Relaxed structures: Ga6AsSb5

One point defect at a time was put into Ga6AsSb5: Sb-on-Ga antisite (site 3 of 3); F interstitial. The perfect cell has 36 atoms. Its lattice was held, and the atoms relaxed.

Ga6AsSb5 (C2), relaxed in r2SCAN:
{"group": "C2", "cell": {"a": 6.062, "b": 18.147, "c": 6.055, "beta": 90.05}, "sites": [["As", "2b", 0, 0.9999, 0.5], ["Ga", "4c", 0.2401, 0.0795, 0.7379], ["Ga", "4c", 0.2401, 0.9206, 0.2621], ["Ga", "4c", 0.25, 0.7501, 0.7566], ["Sb", "2a", 0, 0.1634, 0], ["Sb", "2a", 0, 0.4999, 0], ["Sb", "2a", 0, 0.8364, 0], ["Sb", "2b", 0, 0.3339, 0.5], ["Sb", "2b", 0, 0.6659, 0.5]]}

A neutral Sb-on-Ga antisite (site 3 of 3) in Ga6AsSb5 (C2), 36-atom cell, relaxed in r2SCAN:
36
Lattice="6.0589 0 6.0526 -3.0338 9.0734 6.0569 -3.0338 -9.0734 6.0569" pbc="T T T"
As -0.001 -0.003 3.005
Ga -1.421 -1.452 4.443
Ga 1.466 1.428 4.424
Ga -1.591 4.621 4.478
Sb 0.034 3.112 5.863
Sb -3.034 -6.113 6.075
Sb -0.005 -2.954 6.082
Sb 3.008 0.007 6.054
Ga -1.521 -4.537 7.536
Ga 1.492 4.524 7.542
Ga 4.594 1.432 7.631
Ga -1.587 7.64 7.618
Ga 1.518 -1.493 7.656
Sb -1.351 1.43 7.732
Sb 0.006 -6.053 9.079
Sb -3.013 -2.972 9.067
Sb 3.055 -3.04 9.093
Sb 3.001 2.988 9.058
Sb -3.195 3.142 9.14
Sb -0.024 6.07 9.064
As 0.235 -0.261 9.346
Ga -4.639 1.421 10.541
Ga 1.536 7.653 10.502
Ga 1.522 -4.55 10.643
Ga -1.447 -1.525 10.629
Ga 1.465 1.478 10.553
Ga -1.542 4.579 10.627
Sb 2.973 -0.05 12.036
Sb -3.03 0 12.108
Sb -0.053 2.97 12.083
Sb 3 6.137 12.082
Sb 0.026 -3.022 12.179
Ga 1.451 4.574 13.507
Ga 1.443 -1.418 13.715
Ga -1.473 1.447 13.695
As -0.025 0.01 15.134

A neutral Sb-on-Ga antisite (site 3 of 3) in Ga6AsSb5 (C2), 36-atom cell, relaxed in PBEsol:
36
Lattice="6.037 0 6.0386 -3.0206 9.0507 6.0407 -3.0206 -9.0507 6.0407" pbc="T T T"
As 0.008 0.001 2.998
Ga -1.409 -1.458 4.41
Ga 1.467 1.418 4.425
Ga -1.559 4.614 4.502
Sb 0.033 3.069 5.895
Sb 3.01 0.01 6.039
Sb -3.016 -6.099 6.052
Sb -0.015 -2.943 6.068
Ga -1.513 -4.533 7.518
Ga 1.488 4.518 7.537
Ga 1.515 -1.478 7.626
Ga 4.589 1.425 7.615
Ga -1.57 7.621 7.613
Sb -1.433 1.362 7.652
Sb -2.983 -2.966 9.048
Sb 3.031 3.013 9.029
Sb 0.007 -6.033 9.063
Sb 3.044 -3.042 9.062
Sb -3.143 3.12 9.138
Sb -0.008 6.065 9.052
As 0.202 -0.168 9.265
Ga -4.611 1.406 10.521
Ga 1.455 1.543 10.502
Ga 1.547 7.636 10.488
Ga 1.522 -4.54 10.619
Ga -1.434 -1.486 10.584
Ga -1.509 4.583 10.62
Sb 2.874 -0.119 11.927
Sb 0.015 -3.015 12.127
Sb -3.013 -0.002 12.082
Sb -0.055 2.964 12.078
Sb 3.001 6.128 12.065
Ga 1.474 4.547 13.48
Ga 1.417 -1.446 13.696
Ga -1.472 1.431 13.679
As -0.016 0.007 15.102

A neutral F interstitial in Ga6AsSb5 (C2), 36-atom cell, relaxed in r2SCAN:
37
Lattice="6.0589 0 6.0526 -3.0338 9.0734 6.0569 -3.0338 -9.0734 6.0569" pbc="T T T"
As -0.001 -0.048 3.028
Ga -1.482 -1.488 4.437
Ga 1.431 1.417 4.459
Ga -1.543 4.551 4.595
Sb 0.018 -2.951 6.046
Sb -0.049 2.959 6.029
Sb -2.988 -6.115 6.083
Sb -3.014 -0.008 6.06
Sb 3.028 -0.002 6.054
Ga 1.725 4.371 7.33
Ga -1.494 -4.523 7.517
Ga 4.625 1.417 7.649
Ga -1.467 1.457 7.637
Ga 1.492 -1.466 7.665
Ga -1.555 7.585 7.675
Sb -0.027 -6.097 9.035
Sb 0.076 5.98 9.001
Sb -3.035 -3.015 9.085
As 0.006 0.022 9.059
Sb -3.035 3.027 9.085
Sb 3.05 2.977 9.13
Sb 2.947 -3.094 9.164
Ga -1.479 -1.386 10.486
Ga 1.449 1.433 10.549
Ga -4.603 1.457 10.532
Ga 1.53 7.607 10.5
Ga -1.492 4.566 10.607
Ga 1.297 -4.703 10.835
F -0.006 -5.823 12.111
Sb -0.006 -2.805 12.111
Sb -3.056 -0.008 12.11
Sb -0.006 2.985 12.111
Sb 3.004 6.122 12.119
Ga 1.48 4.566 13.615
Ga 1.468 -1.386 13.736
Ga -1.461 1.433 13.673
As -0.018 0.022 15.163

A neutral F interstitial in Ga6AsSb5 (C2), 36-atom cell, relaxed in PBEsol:
37
Lattice="6.037 0 6.0386 -3.0206 9.0507 6.0407 -3.0206 -9.0507 6.0407" pbc="T T T"
As -0.001 -0.047 3.02
Ga -1.476 -1.485 4.421
Ga 1.428 1.416 4.449
Ga -1.543 4.543 4.585
Sb 0.022 -2.937 6.03
Sb -3 -0.01 6.041
Sb 3.018 0 6.039
Sb -0.048 2.951 6.011
Sb -2.974 -6.1 6.07
Ga 1.709 4.369 7.318
Ga -1.479 -4.507 7.495
Ga 1.497 -1.463 7.649
Ga 4.607 1.416 7.629
Ga -1.461 1.454 7.619
Ga -1.546 7.566 7.66
Sb -0.023 -6.08 9.015
As 0.011 0.02 9.033
Sb 0.084 5.954 8.969
Sb -3.021 -3.014 9.061
Sb -3.021 3.024 9.061
Sb 3.038 2.97 9.104
Sb 2.931 -3.097 9.15
Ga -1.473 -1.381 10.455
Ga 1.445 1.429 10.524
Ga -4.582 1.454 10.502
Ga 1.518 7.588 10.47
Ga -1.483 4.557 10.581
Ga 1.306 -4.681 10.801
F -0.003 -5.833 12.08
Sb -0.003 -2.8 12.08
Sb -3.043 -0.01 12.08
Sb -0.003 2.979 12.08
Sb 2.993 6.114 12.089
Ga -1.451 1.429 13.636
Ga 1.478 4.557 13.579
Ga 1.467 -1.381 13.705
As -0.016 0.02 15.126
